Monoclinic K2CdThTe3S from first principles

K2CdThTe3S was derived from Li2CaThTe4 (P2/m) by replacing Ca by Cd, then replacing Li by K, then replacing 25% of the Te by S in an ordered pattern.

The geometry is from r2SCAN (our DFT code, 500 eV cutoff) under symmetry constraints. Single-point runs followed with the hybrid HSE06 (VASP). Values from PBEsol (our DFT code) follow a separate relaxation.

Computing times, on virtual CPUs of a shared Intel Xeon server
Method | k-points | One run
r2SCAN (our DFT code) | 3×6×4 | 2.2 min on 2 CPUs
PBEsol (our DFT code) | 3×6×4 | 2.8 min on 1 CPU
r2SCAN+D4 (our DFT code) | 3×6×4 | 3.7 min on 2 CPUs
HSE06 (VASP) | 2×4×3 | not given
One run is the wall time to compute the 8-atom cell from scratch, at fixed geometry with those k-points, plus any analysis of its bands, orbitals and charges, which differs between methods. Semilocal runs correct the energies, forces and stresses of HSE06 (VASP) for a coarse k-mesh, and a single run's time leaves them out.

An atom moved by 0.9 Å as the cell relaxed, so its bonds may not be those that it was built with. Spin-orbit coupling is left out of the properties listed below, though the crystal holds Te and Th. The formation energy's elemental references include the S8 molecule. The HSE06 k-mesh is coarse, which can put its gap about 0.05 eV off.

Property | Method and value
Band gap (eV) | r2SCAN gives 1.77, HSE06 gives 2.06, PBEsol gives 1.35
Formation energy (eV/atom) | r2SCAN gives −1.307, PBEsol gives −1.042
Volume per atom (Å³) | r2SCAN gives 36.19, PBEsol gives 34.73
Mean static permittivity | r2SCAN gives 10.8, PBEsol gives 11.9

In r2SCAN the gap is indirect; the valence edge is mainly Te p.

At 0 K, r2SCAN finds no imaginary vibration at the zone centre.

data_K2CdThTe3S
_symmetry_space_group_name_H-M 'Pm'
_symmetry_Int_Tables_number 6
_cell_length_a 7.544
_cell_length_b 4.689
_cell_length_c 8.371
_cell_angle_alpha 90
_cell_angle_beta 102.15
_cell_angle_gamma 90
loop_
_atom_site_label
_atom_site_fract_x
_atom_site_fract_y
_atom_site_fract_z
K1 0.9669 0 0.008
K2 0.5149 0.5 0.0103
Cd1 0.0881 0.5 0.5842
S1 0.6839 0 0.2336
Te1 0.2695 0 0.7442
Te2 0.2285 0.5 0.2923
Te3 0.7425 0.5 0.6693
Th1 0.5056 0 0.458